Crystal record: MnCuPt8Pd6 (Cmmm)

MnCuPt8Pd6 was derived from MnPt4Pd3 (I4/mmm) by replacing 50% of the Mn by Cu in an ordered pattern.

Method
PBEsol: plane-wave DFT (Quantum ESPRESSO), gave the structure
PET-OMat-S: machine-learned potential, relaxed for itself
r2SCAN: meta-GGA DFT (VASP), at the PBEsol geometry

Computing times, on virtual CPUs of a shared Intel Xeon server
Method | k-points | One run
PBEsol (Quantum ESPRESSO) | 6×6×6 | 13 min on 16 CPUs
r2SCAN (VASP) | 6×6×6 | not given
PET-OMat-S | n/a | under 1 s on 1 CPU
PBEsol+DMFT (w2dynamics) | 6×6×6 | not given
One run is the wall time to compute the 16-atom cell from scratch, at fixed geometry with those k-points, plus any analysis of its bands, orbitals and charges, which differs between methods. DMFT's k-points and times are for primitive cells, which can have fewer atoms, and one run covers its bands and all the iterations of its loop.

The formation energy's elemental references include antiferromagnetic fcc Mn. The spins were started parallel, and another order may lie lower.

Structure
The crystal is orthorhombic (Cmmm). Its primitive cell in POSCAR format:
MnCuPt8Pd6
1.0
-3.856 3.856 0
-3.8559 -3.8559 0
-1.9279 -1.9279 7.7852
Cu Mn Pd Pt
1 1 6 8
Direct
0 0 0
0.5 0.5 0
0 0.5 0
0.5 0 0
0 0.7481 0.5038
0.5 0.2484 0.5033
0.5 0.7516 0.4967
0 0.2519 0.4962
0.75 0.1278 0.2441
0.25 0.6281 0.2441
0.75 0.3719 0.7559
0.25 0.8722 0.7559
0.75 0.6281 0.2441
0.25 0.1278 0.2441
0.75 0.8722 0.7559
0.25 0.3719 0.7559

Properties
Property | PBEsol | PET-OMat-S | r2SCAN
Formation energy (eV/atom) | −0.114 | −0.135 | n/a
Spin moment per atom (μB) | 0.28 | n/a | 0.36
Volume per atom (Å³) | 14.47 | 15.05 | n/a
Bulk modulus (GPa) | n/a | 186 | n/a

It has no band gap in PBEsol, and the states at the Fermi level are mainly Pt d and Pd d. Dynamical mean-field theory (PBEsol+DMFT in w2dynamics; U = 6 eV and J = 0.76 eV on Mn d; U = 5.1 eV and J = 0.7 eV on Pd d) describes the paramagnet at 600 K. Such results depend on U and J. The paramagnet is a metal whose carriers scatter off the localised d electrons of Mn, so no mass enhancement is given. It has unscreened d moments of up to 3.8 μB.

Stability
At 0 K, PET-OMat-S finds no imaginary vibration in a supercell of 64 atoms.